Cubic Hf6Zr2N from first principles

The starting structure is a calculated one from the Alexandria database (agm005781039).

How was it computed?
r2SCAN: meta-GGA DFT (our DFT code), gave the structure
HSE06: hybrid DFT (our DFT code), at the r2SCAN geometry
PBEsol: plane-wave DFT (our DFT code), relaxed for itself
MACE-MPA-0: machine-learned potential, relaxed for itself

Computing times, on virtual CPUs of a shared AMD EPYC server
Method | k-points | One run
r2SCAN (our DFT code) | 6×6×6 | 53 s on 1 CPU
r2SCAN (VASP) | 6×6×6 | not given
PBEsol (our DFT code) | 6×6×6 | 28 s on 1 CPU
r2SCAN+SOC (our DFT code) | 6×6×6 | 57 s on 2 CPUs
HSE06 (our DFT code) | 6×6×6 | 72 s on 8 CPUs
MACE-MPA-0 | n/a | under 1 s on 1 CPU
One run is the wall time to compute the 9-atom cell from scratch, at fixed geometry with those k-points, plus any analysis of its bands, orbitals and charges, which differs between methods.

HSE06 tends to make a metal's bands too wide and its moments too large, so a GGA is often nearer to measurement. The density of states is a broadened average over interpolated bands, and can be 20% or more from the value at the Fermi level itself.

Where are the atoms?
The crystal is cubic (Fm-3m). Its primitive cell in POSCAR format:
Hf6Zr2N
1.0
0 4.5045 4.5045
4.5045 0 4.5045
4.5045 4.5045 0
N Zr Hf
1 2 6
Direct
0 0 0
0.25 0.25 0.25
0.75 0.75 0.75
0.7498 0.2502 0.2502
0.2502 0.7498 0.7498
0.2502 0.7498 0.2502
0.7498 0.2502 0.7498
0.2502 0.2502 0.7498
0.7498 0.7498 0.2502

What is known of its stability?
At 0 K, PBEsol finds no imaginary vibration at the zone centre.

What does the calculation predict?
Property | r2SCAN | HSE06 | PBEsol | MACE-MPA-0
Formation energy (eV/atom) | −0.389 | n/a | −0.404 | −0.381
Volume per atom (Å³) | 20.31 | n/a | 19.61 | 20.27
Bulk modulus (GPa) | n/a | n/a | 124 | 112
Density of states at E_F (states/eV per atom) | 0.99 | 0.74 | 1.02 | n/a
Shear modulus (GPa) | n/a | n/a | 53 | 33
Debye temperature from elasticity (K) | n/a | n/a | 260 | 207
Highest phonon at Γ (cm⁻¹) | n/a | n/a | 491 | 458

It has no band gap in r2SCAN, and the states at the Fermi level are mainly Hf d and Zr d. It has none in HSE06 either.